Relaxed structures: SiP2

Films of SiP2 with (001) faces were cut to different thicknesses. Each has the bulk's composition, and bare surfaces. The in-plane lattice was held at the bulk's, and all atoms relaxed.

The (001) surface of SiP2 (Pa-3), 5.7 Å film, relaxed in PBEsol (GPAW):
12
Lattice="5.7001 0 0 0 5.7001 0 0 0 17.1" pbc="T T F"
P 5.06 0.703 6.327
P 3.49 3.553 6.327
Si 5.467 2.764 7.377
Si 3.083 5.614 7.377
P 2.198 2.234 7.525
P 0.652 5.084 7.525
P 5.048 2.234 9.575
P 3.503 5.084 9.575
Si 2.617 2.764 9.723
Si 0.233 5.614 9.723
P 2.21 0.703 10.773
P 0.64 3.553 10.773

The (001) surface of SiP2 (Pa-3), 8.5 Å film, relaxed in PBEsol (GPAW):
18
Lattice="5.7001 0 0 0 5.7001 0 0 0 19.9493" pbc="T T F"
P 5.09 0.671 6.337
P 3.46 3.521 6.337
Si 5.533 2.807 7.28
Si 3.018 5.657 7.28
P 2.233 2.256 7.637
P 0.617 5.106 7.637
P 5.053 2.21 9.395
P 3.498 5.061 9.395
Si 0 0 9.975
Si 2.85 2.85 9.975
P 2.203 0.64 10.554
P 0.647 3.49 10.554
P 5.083 0.594 12.312
P 3.467 3.444 12.312
Si 2.682 0.043 12.67
Si 0.168 2.893 12.67
P 2.24 2.179 13.612
P 0.61 5.029 13.612

The (001) surface of SiP2 (Pa-3), 11.4 Å film, relaxed in PBEsol (GPAW):
24
Lattice="5.7001 0 0 0 5.7001 0 0 0 22.7987" pbc="T T F"
P 5.083 0.689 6.352
P 3.467 3.539 6.352
Si 5.531 2.819 7.301
Si 3.019 5.669 7.301
P 2.223 2.256 7.62
P 0.627 5.106 7.62
P 5.056 2.207 9.415
P 3.494 5.057 9.415
Si 2.806 2.815 9.931
Si 0.044 5.665 9.931
P 2.228 0.615 10.637
P 0.622 3.465 10.637
P 5.078 0.615 12.162
P 3.472 3.465 12.162
Si 5.656 2.815 12.868
Si 2.894 5.665 12.868
P 2.206 2.207 13.384
P 0.644 5.057 13.384
P 5.073 2.256 15.179
P 3.477 5.106 15.179
Si 2.681 2.819 15.498
Si 0.169 5.669 15.498
P 2.233 0.689 16.447
P 0.617 3.539 16.447
